Relaxed structures: WMo2S6

Biaxial strain was applied to a sheet of WMo2S6 in its plane. Positive strain is tensile. Only the atoms relaxed in the strained cells.

A sheet of WMo2S6, relaxed in PBEsol (GPAW):
9
Lattice="3.1423 0 0 -1.5711 8.1644 0 0 0 16.1342" pbc="T T F"
S 1.571 0.91 6.508
S 0 3.626 6.505
S 1.571 6.35 6.505
Mo 0 0.007 8.068
Mo 1.571 2.72 8.068
W 0 5.437 8.068
S 1.571 0.91 9.628
S 0 3.626 9.631
S 1.571 6.35 9.631

A sheet of WMo2S6, +0.8% biaxial strain in its plane, relaxed in PBEsol (GPAW):
9
Lattice="3.1674 0 0 -1.5837 8.2299 0 0 0 16.1342" pbc="T T F"
S 1.584 0.918 6.516
S 0 3.656 6.513
S 1.584 6.4 6.514
Mo 0 0.007 8.068
Mo 1.584 2.742 8.068
W 0 5.48 8.068
S 1.584 0.918 9.62
S 0 3.656 9.623
S 1.584 6.4 9.622

A sheet of WMo2S6, +1.6% biaxial strain in its plane, relaxed in PBEsol (GPAW):
9
Lattice="3.1926 0 0 -1.5963 8.2952 0 0 0 16.1342" pbc="T T F"
S 1.596 0.925 6.525
S 0 3.686 6.522
S 1.596 6.45 6.523
Mo 0 0.007 8.068
Mo 1.596 2.764 8.068
W 0 5.523 8.068
S 1.596 0.925 9.611
S 0 3.686 9.614
S 1.596 6.45 9.613

A sheet of WMo2S6, +2.4% biaxial strain in its plane, relaxed in PBEsol (GPAW):
9
Lattice="3.2177 0 0 -1.6089 8.3605 0 0 0 16.1342" pbc="T T F"
S 1.609 0.933 6.533
S 0 3.716 6.53
S 1.609 6.499 6.531
Mo 0 0.007 8.068
Mo 1.609 2.786 8.068
W 0 5.566 8.068
S 1.609 0.933 9.603
S 0 3.716 9.606
S 1.609 6.499 9.605
